Monoclinic CoPtNi2 from first principles

The starting structure is that of Ni (Fm-3m), with 1/4 of the Ni replaced by Pt and 1/4 of the Ni replaced by Co in one ordered arrangement.

GPAW relaxed the cell in PBE, with GPAW's PBE PAW data sets, plane waves to 650 eV, Gaussian smearing of 0.1 eV. A copy was also relaxed with the machine-learned potential MACE-MPA-0 and LAK (VASP).

Computing times, on virtual CPUs of a shared server
Method | k-points | One run
PBE (GPAW) | 15×15×9 | 13 min on 8 CPUs
LAK (VASP) | 15×15×9 | not given
MACE-MPA-0 | n/a | under 1 s on 1 CPU
One run is the wall time to compute the 4-atom cell from scratch, at fixed geometry with those k-points, plus any analysis of its bands, orbitals and charges, which differs between methods.

The density of states is a broadened average over interpolated bands, and can be 20% or more from the value at the Fermi level itself. The Fermi velocity is from interpolated bands, which at times puts it 10 to 20% too low. Bulk CoPtNi2 was computed with parallel spins. At its relaxed geometry under PBE, one antiparallel start ends about 90 meV per magnetic atom higher, and no other order was tried.

Property | Method and value
Formation energy (eV/atom) | PBE gives −0.031, MACE-MPA-0 gives −0.034
Spin moment per atom (μB) | PBE gives 0.87, LAK gives 1.01
Volume per atom (Å³) | PBE gives 12.30, MACE-MPA-0 gives 12.32, LAK gives 12.72
Bulk modulus (GPa) | MACE-MPA-0 gives 217
Density of states at E_F (states/eV per atom) | PBE gives 1.27, LAK gives 0.80
Mean Fermi velocity (10⁵ m/s) | PBE gives 2.6, LAK gives 3.5

It has no band gap in PBE, and the states at the Fermi level are mainly Ni d and Co d.

At 0 K, MACE-MPA-0 finds no imaginary vibration in a supercell of 32 atoms.

The crystal is monoclinic (C2/m). Its primitive cell in extended XYZ format, in Å:
4
Lattice="4.251 -1.316 -0.0255 4.251 1.316 -0.0255 -0.7991 0 4.402" pbc="T T T"
Co 4.251 0 -0.025
Ni 5.794 0 3.323
Ni 1.909 0 1.028
Pt -0.4 0 2.201